Crystal record: Co6NiGe4 (P3m1)

The starting structure is that of Co7Ge4 (P-6m2), with 1/7 of the Co replaced by Ni in one ordered arrangement.

We optimised the atoms and lattice with plane-wave PBEsol in our DFT code, keeping the symmetry. For comparison we relaxed it with the hybrid HSE06 (our DFT code).

Computing times, on virtual CPUs of a shared AMD EPYC server
Method | k-points | One run
PBEsol (our DFT code) | 9×9×3 | 1.8 min on 1 CPU
r2SCAN (our DFT code) | 9×9×3 | 1.8 min on 1 CPU
MVS (VASP) | 9×9×3 | not given
HSE06 (our DFT code) | 9×9×3 | 94 s on 16 CPUs
PBEsol+DMFT (w2dynamics) | 12×12×4 | not given
One run is the wall time to compute the 11-atom cell from scratch, at fixed geometry with those k-points, plus any analysis of its bands, orbitals and charges, which differs between methods. DMFT's k-points and times are for primitive cells, which can have fewer atoms, and one run covers its bands and all the iterations of its loop.

HSE06 tends to make a metal's bands too wide and its moments too large, so a GGA is often nearer to measurement. Bulk Co6NiGe4 was computed with parallel spins. At its relaxed geometry under PBEsol, the lower of two antiparallel starts ends within 15 meV per magnetic atom, so the true order is left open.

{"space_group": "P3m1 (No. 156)", "abc_angstrom": [3.917, 3.917, 9.79], "angles": [90, 90, 120], "sites": [["Co", "1a", 0, 0, 0.8802], ["Co", "1a", 0, 0, 0.3729], ["Co", "1a", 0, 0, 0.1175], ["Co", "1a", 0, 0, 0.6268], ["Co", "1c", 0.6667, 0.3333, 0.4977], ["Co", "1b", 0.3333, 0.6667, 0.7594], ["Ni", "1b", 0.3333, 0.6667, 0.2431], ["Ge", "1c", 0.6667, 0.3333, 0.7496], ["Ge", "1c", 0.6667, 0.3333, 0.2488], ["Ge", "1b", 0.3333, 0.6667, 0.9993], ["Ge", "1b", 0.3333, 0.6667, 0.5047]]}

At 0 K, PBEsol finds no imaginary vibration at the zone centre, though r2SCAN in our DFT code finds it unstable, with imaginary vibration at the zone centre (down to 64i cm⁻¹).

Property | Method and value
Formation energy (eV/atom) | PBEsol gives −0.178
Spin moment per atom (μB) | PBEsol gives 0.27, HSE06 gives 0.75
Volume per atom (Å³) | PBEsol gives 11.83
Bulk modulus (GPa) | PBEsol gives 194

It has no band gap in PBEsol, and the states at the Fermi level are mainly Co d. It has none in HSE06 either. The hybrid HSE12 in our DFT code has no result, as its relaxation didn't settle in 14 steps. Dynamical mean-field theory (PBEsol+DMFT in w2dynamics; U = 7.3 eV and J = 0.88 eV on Co d; U = 8.5 eV and J = 0.93 eV on Ni d) describes the paramagnet at 600 K. Such results depend on U and J. The paramagnet is a Fermi liquid. It has a mass enhancement of 1.7 and no large unscreened d moment.